Relaxed structures: SbAs3Te6

Biaxial strain was applied to SbAs3Te6 in the (001) plane. Positive strain is tensile. Indices refer to the conventional cell of the ordered crystal (P21/m). The atoms and the rest of the lattice relaxed, so that the only stress is the imposed one.

SbAs3Te6 (P21/m), relaxed in HSE06 (VASP):
{"group": "P2_1/m", "cell": {"a": 11.881, "b": 4.072, "c": 13.76, "beta": 104.7}, "sites": [["As", "2e", 0.0906, 0.25, 0.8376], ["As", "2e", 0.3663, 0.75, 0.9438], ["As", "2e", 0.4215, 0.25, 0.3714], ["Sb", "2e", 0.1582, 0.75, 0.4587], ["Te", "2e", 0.0038, 0.75, 0.6375], ["Te", "2e", 0.1289, 0.75, 0.9711], ["Te", "2e", 0.2631, 0.75, 0.2915], ["Te", "2e", 0.2896, 0.25, 0.7913], ["Te", "2e", 0.3804, 0.25, 0.5481], ["Te", "2e", 0.4168, 0.25, 0.0916]]}

SbAs3Te6 (P21/m), relaxed in PBEsol (VASP) (doubtful: it relaxed to a cell whose proportions differ from the given one's by over 8%):
{"group": "P2_1/m", "cell": {"a": 12.007, "b": 4.067, "c": 12.84, "beta": 108.5}, "sites": [["As", "2e", 0.0727, 0.25, 0.8325], ["As", "2e", 0.3582, 0.75, 0.9437], ["As", "2e", 0.4149, 0.25, 0.3621], ["Sb", "2e", 0.1736, 0.75, 0.4769], ["Te", "2e", 0.0014, 0.25, 0.3666], ["Te", "2e", 0.1327, 0.75, 0.9818], ["Te", "2e", 0.2472, 0.75, 0.2821], ["Te", "2e", 0.2672, 0.25, 0.7771], ["Te", "2e", 0.3923, 0.25, 0.563], ["Te", "2e", 0.4311, 0.25, 0.1077]]}

SbAs3Te6 (P21/m), +1.2% biaxial strain in the (001) plane, relaxed in HSE06 (VASP):
{"group": "P2_1/m", "cell": {"a": 12.02, "b": 4.121, "c": 13.597, "beta": 105.93}, "sites": [["As", "2e", 0.0898, 0.25, 0.8385], ["As", "2e", 0.3657, 0.75, 0.9441], ["As", "2e", 0.42, 0.25, 0.3708], ["Sb", "2e", 0.161, 0.75, 0.4603], ["Te", "2e", 0.0001, 0.25, 0.3633], ["Te", "2e", 0.1314, 0.75, 0.9731], ["Te", "2e", 0.261, 0.75, 0.2913], ["Te", "2e", 0.2848, 0.25, 0.7901], ["Te", "2e", 0.3846, 0.25, 0.5509], ["Te", "2e", 0.4213, 0.25, 0.0935]]}

SbAs3Te6 (P21/m), +1.2% biaxial strain in the (001) plane, relaxed in PBEsol (VASP) (doubtful: it relaxed to a cell whose proportions differ from the given one's by over 8%):
{"group": "P2_1/m", "cell": {"a": 12.152, "b": 4.116, "c": 12.691, "beta": 110.17}, "sites": [["As", "2e", 0.0722, 0.25, 0.8291], ["As", "2e", 0.3573, 0.75, 0.9425], ["As", "2e", 0.4105, 0.25, 0.3612], ["Sb", "2e", 0.1789, 0.75, 0.4857], ["Te", "2e", 0.0076, 0.25, 0.3715], ["Te", "2e", 0.1348, 0.75, 0.9808], ["Te", "2e", 0.2422, 0.75, 0.2849], ["Te", "2e", 0.263, 0.25, 0.7727], ["Te", "2e", 0.3983, 0.25, 0.5679], ["Te", "2e", 0.4349, 0.25, 0.1083]]}

SbAs3Te6 (P21/m), +1.2% biaxial strain in the (001) plane, relaxed in r2SCAN (VASP):
{"group": "P2_1/m", "cell": {"a": 12.279, "b": 4.153, "c": 13.497, "beta": 107.22}, "sites": [["As", "2e", 0.0884, 0.25, 0.8421], ["As", "2e", 0.3646, 0.75, 0.9455], ["As", "2e", 0.4178, 0.25, 0.372], ["Sb", "2e", 0.164, 0.75, 0.463], ["Te", "2e", 0.0031, 0.25, 0.3646], ["Te", "2e", 0.1355, 0.75, 0.9794], ["Te", "2e", 0.2569, 0.75, 0.2901], ["Te", "2e", 0.2761, 0.25, 0.788], ["Te", "2e", 0.3893, 0.25, 0.5565], ["Te", "2e", 0.4292, 0.25, 0.0986]]}

SbAs3Te6 (P21/m), +2.4% biaxial strain in the (001) plane, relaxed in HSE06 (VASP):
{"group": "P2_1/m", "cell": {"a": 12.152, "b": 4.17, "c": 13.443, "beta": 107.41}, "sites": [["As", "2e", 0.0886, 0.25, 0.839], ["As", "2e", 0.3649, 0.75, 0.9442], ["As", "2e", 0.4173, 0.25, 0.3703], ["Sb", "2e", 0.1645, 0.75, 0.464], ["Te", "2e", 0.004, 0.25, 0.3653], ["Te", "2e", 0.134, 0.75, 0.9751], ["Te", "2e", 0.2574, 0.75, 0.292], ["Te", "2e", 0.2792, 0.25, 0.7886], ["Te", "2e", 0.3896, 0.25, 0.5545], ["Te", "2e", 0.4261, 0.25, 0.0953]]}

SbAs3Te6 (P21/m), +2.4% biaxial strain in the (001) plane, relaxed in PBEsol (VASP) (doubtful: it relaxed to a cell whose proportions differ from the given one's by over 8%):
{"group": "P2_1/m", "cell": {"a": 12.292, "b": 4.164, "c": 12.586, "beta": 111.8}, "sites": [["As", "2e", 0.0726, 0.25, 0.8261], ["As", "2e", 0.3571, 0.75, 0.9417], ["As", "2e", 0.4062, 0.25, 0.3604], ["Sb", "2e", 0.1835, 0.75, 0.4929], ["Te", "2e", 0.0126, 0.25, 0.376], ["Te", "2e", 0.1376, 0.75, 0.9797], ["Te", "2e", 0.2377, 0.75, 0.2871], ["Te", "2e", 0.2604, 0.25, 0.7694], ["Te", "2e", 0.4037, 0.25, 0.572], ["Te", "2e", 0.4381, 0.25, 0.109]]}

SbAs3Te6 (P21/m), +2.4% biaxial strain in the (001) plane, relaxed in r2SCAN (VASP):
{"group": "P2_1/m", "cell": {"a": 12.416, "b": 4.203, "c": 13.4, "beta": 108.57}, "sites": [["As", "2e", 0.0883, 0.25, 0.8407], ["As", "2e", 0.3643, 0.75, 0.9449], ["As", "2e", 0.4155, 0.25, 0.3717], ["Sb", "2e", 0.1674, 0.75, 0.466], ["Te", "2e", 0.0071, 0.25, 0.367], ["Te", "2e", 0.1373, 0.75, 0.9787], ["Te", "2e", 0.2539, 0.75, 0.291], ["Te", "2e", 0.2728, 0.25, 0.786], ["Te", "2e", 0.3941, 0.25, 0.5597], ["Te", "2e", 0.4326, 0.25, 0.0993]]}

SbAs3Te6 (P21/m), +3.6% biaxial strain in the (001) plane, relaxed in HSE06 (VASP):
{"group": "P2_1/m", "cell": {"a": 12.29, "b": 4.219, "c": 13.335, "beta": 108.87}, "sites": [["As", "2e", 0.0885, 0.25, 0.8374], ["As", "2e", 0.3645, 0.75, 0.9434], ["As", "2e", 0.4144, 0.25, 0.37], ["Sb", "2e", 0.1678, 0.75, 0.468], ["Te", "2e", 0.0081, 0.25, 0.3681], ["Te", "2e", 0.136, 0.75, 0.9744], ["Te", "2e", 0.2538, 0.75, 0.2933], ["Te", "2e", 0.2756, 0.25, 0.7862], ["Te", "2e", 0.3946, 0.25, 0.5581], ["Te", "2e", 0.4295, 0.25, 0.0959]]}

SbAs3Te6 (P21/m), +3.6% biaxial strain in the (001) plane, relaxed in PBEsol (VASP):
{"group": "P2_1/m", "cell": {"a": 12.439, "b": 4.213, "c": 12.524, "beta": 113.45}, "sites": [["As", "2e", 0.0738, 0.25, 0.8234], ["As", "2e", 0.3574, 0.75, 0.9413], ["As", "2e", 0.4024, 0.25, 0.3593], ["Sb", "2e", 0.1881, 0.75, 0.4975], ["Te", "2e", 0.0169, 0.25, 0.3804], ["Te", "2e", 0.1414, 0.75, 0.9787], ["Te", "2e", 0.2339, 0.75, 0.2882], ["Te", "2e", 0.2586, 0.25, 0.7672], ["Te", "2e", 0.4087, 0.25, 0.5753], ["Te", "2e", 0.4413, 0.25, 0.1099]]}

SbAs3Te6 (P21/m), +3.6% biaxial strain in the (001) plane, relaxed in r2SCAN (VASP):
{"group": "P2_1/m", "cell": {"a": 12.558, "b": 4.252, "c": 13.298, "beta": 110.0}, "sites": [["As", "2e", 0.0886, 0.25, 0.8394], ["As", "2e", 0.364, 0.75, 0.9444], ["As", "2e", 0.413, 0.25, 0.371], ["Sb", "2e", 0.1711, 0.75, 0.4693], ["Te", "2e", 0.0114, 0.25, 0.3698], ["Te", "2e", 0.1396, 0.75, 0.9784], ["Te", "2e", 0.2508, 0.75, 0.2917], ["Te", "2e", 0.2695, 0.25, 0.7839], ["Te", "2e", 0.3992, 0.25, 0.5629], ["Te", "2e", 0.436, 0.25, 0.1002]]}

SbAs3Te6 (P21/m), +3.6% biaxial strain in the (001) plane, other dimensions held, relaxed in HSE06 (VASP):
{"group": "P2_1/m", "cell": {"a": 12.309, "b": 4.219, "c": 13.778, "beta": 105.23}, "sites": [["As", "2e", 0.1022, 0.25, 0.836], ["As", "2e", 0.3699, 0.75, 0.943], ["As", "2e", 0.4249, 0.25, 0.3746], ["Sb", "2e", 0.1638, 0.75, 0.4584], ["Te", "2e", 0.0117, 0.25, 0.3653], ["Te", "2e", 0.1347, 0.75, 0.9658], ["Te", "2e", 0.2706, 0.75, 0.2981], ["Te", "2e", 0.2953, 0.25, 0.7929], ["Te", "2e", 0.3879, 0.25, 0.5512], ["Te", "2e", 0.4197, 0.25, 0.0883]]}

SbAs3Te6 (P21/m), +3.6% biaxial strain in the (001) plane, other dimensions held, relaxed in PBEsol (VASP) (doubtful: it relaxed to a cell whose proportions differ from the given one's by over 8%):
{"group": "P2_1/m", "cell": {"a": 12.44, "b": 4.213, "c": 12.888, "beta": 109.11}, "sites": [["As", "2e", 0.0838, 0.25, 0.8325], ["As", "2e", 0.3613, 0.75, 0.9418], ["As", "2e", 0.4158, 0.25, 0.3644], ["Sb", "2e", 0.176, 0.75, 0.4762], ["Te", "2e", 0.0123, 0.25, 0.3706], ["Te", "2e", 0.1399, 0.75, 0.978], ["Te", "2e", 0.2532, 0.75, 0.2879], ["Te", "2e", 0.2698, 0.25, 0.7769], ["Te", "2e", 0.3968, 0.25, 0.5637], ["Te", "2e", 0.4317, 0.25, 0.1018]]}

SbAs3Te6 (P21/m), +3.6% biaxial strain in the (001) plane, other dimensions held, relaxed in r2SCAN (VASP):
{"group": "P2_1/m", "cell": {"a": 12.574, "b": 4.252, "c": 13.697, "beta": 106.49}, "sites": [["As", "2e", 0.0992, 0.25, 0.8439], ["As", "2e", 0.3682, 0.75, 0.9456], ["As", "2e", 0.4236, 0.25, 0.3751], ["Sb", "2e", 0.1654, 0.75, 0.4563], ["Te", "2e", 0.0125, 0.25, 0.3642], ["Te", "2e", 0.1394, 0.75, 0.9762], ["Te", "2e", 0.2672, 0.75, 0.2942], ["Te", "2e", 0.2836, 0.25, 0.7921], ["Te", "2e", 0.3919, 0.25, 0.5552], ["Te", "2e", 0.4284, 0.25, 0.0942]]}
